Monoclinic PbGe3STeSe2 from first principles

PbGe3STeSe2 was built from SnGe3SSe3 (Pm; itself made from GeSe by substitution) by replacing Sn by Pb, then replacing 33.3% of the Se by Te in an ordered pattern.

Method
Structure relaxed by rev-vdW-DF2 in the program VASP. Also run on that structure: the hybrid HSE06@PBE (GPAW) and GLLB-SC (GPAW).

Computing times, on virtual CPUs of a shared server
Method | k-points | One run
rev-vdW-DF2 (VASP) | 5×6×2 | not given
GLLB-SC (GPAW) | 5×6×2 | 85 s on 2 CPUs
HSE06@PBE (GPAW) | 3×3×1 | 32 s on 2 CPUs
One run is the wall time to compute the 8-atom cell from scratch, at fixed geometry with those k-points, plus any analysis of its bands, orbitals and charges, which differs between methods.

Spin-orbit coupling is left out of the properties listed below, though the crystal holds Pb and Te. The formation energy's elemental references include the S8 molecule. In GLLB-SC, the conduction edge lies off the points of symmetry and was only roughly located, which at times puts the electron mass 10% or more off.

Properties
Band gap (eV): rev-vdW-DF2 gives 0.15, HSE06@PBE gives 0.34, GLLB-SC gives 0.40
Formation energy (eV/atom): rev-vdW-DF2 gives −0.281
Volume per atom (Å³): rev-vdW-DF2 gives 25.40
Harmonic-mean electron mass (m_e): GLLB-SC gives 0.359
Harmonic-mean hole mass (m_e): GLLB-SC gives 0.49

Structure
{"space_group": "Pm (No. 6)", "abc_angstrom": [4.404, 4.036, 11.429], "angles": [90, 90.19, 90], "sites": [["S", "1a", 0.509, 0, 0.1548], ["Ge", "1b", 0.1618, 0.5, 0.1236], ["Ge", "1a", 0.9149, 0, 0.8763], ["Ge", "1a", 0.6093, 0, 0.3593], ["Te", "1b", 0.4796, 0.5, 0.8795], ["Se", "1a", 0.9394, 0, 0.6542], ["Se", "1b", 0.9922, 0.5, 0.353], ["Pb", "1b", 0.3939, 0.5, 0.5995]]}